Crystal record: Y7Pd2S2 (Imm2)

The starting structure is a calculated one from the Open Quantum Materials Database.

How was it computed?
We optimised the atoms and lattice with plane-wave r2SCAN in our DFT code, keeping the symmetry. We then ran the hybrid HSE06 (our DFT code) on the result. For comparison we relaxed it with PBEsol (our DFT code).

Computing times, on virtual CPUs of a shared AMD EPYC server
Method | k-points | One run
r2SCAN (our DFT code) | 8×8×8 | 2.2 min on 2 CPUs
r2SCAN (VASP) | 8×8×8 | not given
PBEsol (our DFT code) | 8×8×8 | 2.4 min on 1 CPU
TM (VASP) | 8×8×8 | not given
r2SCAN+SOC (our DFT code) | 8×8×8 | 1.7 min on 6 CPUs
HISS (our DFT code) | 8×8×8 | 89 s on 16 CPUs
HSE06 (our DFT code) | 8×8×8 | 95 s on 16 CPUs
One run is the wall time to compute the 11-atom cell from scratch, at fixed geometry with those k-points, plus any analysis of its bands, orbitals and charges, which differs between methods.

The formation energy's elemental references include the S8 molecule. HSE06 tends to make a metal's bands too wide and its moments too large, so a GGA is often nearer to measurement. The density of states is a broadened average over interpolated bands, and can be 20% or more from the value at the Fermi level itself.

Where are the atoms?
The crystal is orthorhombic (Imm2). Its primitive cell in POSCAR format:
Y7Pd2S2
1.0
3.846 0 0
-1.923 7.5499 4.6893
1.923 -7.5499 4.6893
S Y Pd
2 7 2
Direct
0 0.3646 0.3646
0.5 0.7527 0.7527
0 0.9882 0.9882
0.883 0.4881 0.7221
0.117 0.7221 0.4881
0.6846 0.078 0.7089
0.3154 0.7089 0.078
0.6275 0.386 0.131
0.3725 0.131 0.386
0.7614 0.8576 0.3349
0.2386 0.3349 0.8576

What is known of its stability?
At 0 K, PBEsol finds no imaginary vibration at the zone centre.

What does the calculation predict?
Property | Method and value
Formation energy (eV/atom) | r2SCAN gives −1.135, PBEsol gives −1.057
Volume per atom (Å³) | r2SCAN gives 24.76, PBEsol gives 23.48
Density of states within 0.4 eV of E_F (states/eV per atom) | r2SCAN gives 0.83, HSE06 gives 0.66, PBEsol gives 0.93
Highest phonon at Γ (cm⁻¹) | PBEsol gives 255

It has no band gap in r2SCAN, and the states at the Fermi level are mainly Y d. It has none in HISS or HSE06 either.